Crystal record: HfTiVN3 (Imm2)

The starting structure is that of TiN (Fm-3m), with 1/3 of the Ti replaced by V and 1/3 of the Ti replaced by Hf in one ordered arrangement.

Structure relaxed by PBE in the program VASP. Also run on that structure: r2SCAN (VASP). Relaxed separately: the machine-learned potential PET-OMat-S.

Computing times, on virtual CPUs of a shared server
Method | k-points | One run
PBE (VASP) | 11×11×11 | 3.1 min on 4 CPUs
r2SCAN (VASP) | 11×11×11 | 7 min on 4 CPUs
PET-OMat-S | n/a | under 1 s on 1 CPU
One run is the wall time to compute the 6-atom cell from scratch, at fixed geometry with those k-points, plus any analysis of its bands, orbitals and charges, which differs between methods.

The density of states is a broadened average over interpolated bands, and can be 20% or more from the value at the Fermi level itself. Bulk HfTiVN3 was computed with parallel spins. At its relaxed geometry under PBE, the lower of two antiparallel starts ends within 15 meV per magnetic atom, so the true order is left open.

Orthorhombic, Imm2 (No. 44), with a = 3.060 Å, b = 4.351 Å, c = 9.178 Å
N 2b (1/2, 0, 0.499), 2b (1/2, 0, 0.171), 2b (0, 1/2, 0.329)
Ti 2a (0, 0, 0.328)
V 2a (0, 0, 0.672)
Hf 2a (0, 0, 0.001)

Property | Method and value
Formation energy (eV/atom) | PBE gives −1.473, PET-OMat-S gives −1.523
Spin moment per atom (μB) | PBE gives 0.17, r2SCAN gives 0.28
Volume per atom (Å³) | PBE gives 10.18, PET-OMat-S gives 10.21
Bulk modulus (GPa) | PET-OMat-S gives 251
Density of states at E_F (states/eV per atom) | PBE gives 0.52, r2SCAN gives 0.38

It has no band gap in PBE, and the states at the Fermi level are mainly V d and Ti d.

At 0 K, PET-OMat-S finds it unstable, with imaginary vibration in a supercell of 48 atoms (down to 55i cm⁻¹).